Relaxed structures: Ta2O5

One point defect at a time was put into strained Ta2O5: Ta vacancy; Cu interstitial. The perfect cell has 42 atoms. Its lattice was held, and the atoms relaxed.

Ta2O5 (Cmmm), under +1.5% of biaxial strain in the (001) plane, relaxed in PBE:
{"group": "Cmmm", "cell": {"a": 3.929, "b": 13.346, "c": 3.879}, "sites": [["O", "2b", 0, 0.5, 0], ["O", "4i", 0, 0.1849, 0], ["O", "4j", 0, 0.3514, 0.5], ["Ta", "4i", 0, 0.3547, 0]]}

A neutral Ta vacancy in Ta2O5 (Cmmm), under +1.5% of biaxial strain in the (001) plane, 42-atom cell, spin-polarized, relaxed in PBE:
41
Lattice="-3.9291 0 -7.7583 -5.8937 6.6728 0 5.8937 6.6728 0" pbc="T T T"
Ta -0.882 8.197 -7.754
Ta -2.814 1.383 -7.689
O -6.907 7.425 -7.718
O -4.772 10.144 -7.702
O -2.74 7.422 -7.639
O -6.887 5.302 -5.865
O -1.065 7.916 -5.87
O -2.965 1.375 -5.796
O -2.902 5.297 -5.823
O 0.988 5.27 -5.844
O -4.139 8.459 -5.574
O -4.996 5.849 -3.968
O -1.138 9.986 -3.952
Ta -1.136 11.886 -3.973
Ta -3.097 1.381 -3.859
O -3.174 3.315 -3.879
O 0.71 3.3 -3.927
Ta -3.079 5.245 -3.918
Ta 0.839 5.229 -3.915
O -1.057 5.769 -3.871
O 2.875 5.766 -3.924
O -6.956 7.539 -3.944
O 0.906 7.49 -3.942
O -3.028 7.479 -3.822
Ta -5.069 8.003 -3.77
Ta -1.074 8.035 -3.719
O -2.991 5.314 -1.988
O 1.038 5.31 -1.996
O 2.896 7.987 -1.969
O -4.907 8.091 -1.954
O -0.967 8.063 -1.96
O -0.95 11.947 -2.02
Ta -2.759 5.473 -0.06
O 3.037 5.764 -0.066
Ta -0.9 11.99 -0.072
O 1.234 3.328 -0.008
O -2.944 3.392 -0.017
Ta 1.087 5.25 -0.027
O -0.878 5.425 -0.047
O -4.92 5.893 -0.044
O 4.952 7.676 -0.011

A neutral Cu interstitial in Ta2O5 (Cmmm), under +1.5% of biaxial strain in the (001) plane, 42-atom cell, relaxed in PBE:
43
Lattice="-3.9291 0 -7.7583 -5.8937 6.6728 0 5.8937 6.6728 0" pbc="T T T"
Ta -3.046 1.408 -7.752
Ta -5.008 8.038 -7.754
Ta -1.065 8.07 -7.753
O -8.9 5.757 -7.732
O -1.04 5.767 -7.71
O -6.941 7.5 -7.74
O -2.989 7.502 -7.747
O 0.932 7.531 -7.75
O -5.041 9.989 -7.733
Ta -5.007 11.912 -7.72
O -2.958 1.38 -5.81
Cu -4.916 4.732 -5.81
O -6.787 5.211 -5.815
O -3.045 5.211 -5.806
O 0.978 5.311 -5.81
O -4.916 7.974 -5.81
O -0.98 8.053 -5.811
Ta -2.873 1.397 -3.868
Ta 1.068 5.239 -3.901
O -0.932 5.757 -3.889
O 2.995 5.767 -3.911
O -6.843 7.502 -3.874
O -2.891 7.5 -3.881
O 1.023 7.531 -3.871
Ta -4.824 8.038 -3.867
Ta -0.892 8.081 -3.868
O -4.791 9.989 -3.888
O -2.803 3.322 -3.827
Ta -2.824 5.27 -3.833
O -4.874 5.829 -3.776
O -0.879 10.005 -3.832
Ta -0.944 11.958 -3.788
O 1.01 5.297 -1.956
O -2.951 5.297 -1.931
O -4.911 8.025 -1.931
O -0.992 8.025 -1.931
O 2.942 7.978 -1.931
O -1.019 11.97 -1.907
Ta 0.935 5.285 -0.074
O -1.029 5.829 -0.086
O 0.87 3.332 -0.03
Ta -3.079 5.27 -0.029
O 2.794 9.995 -0.035
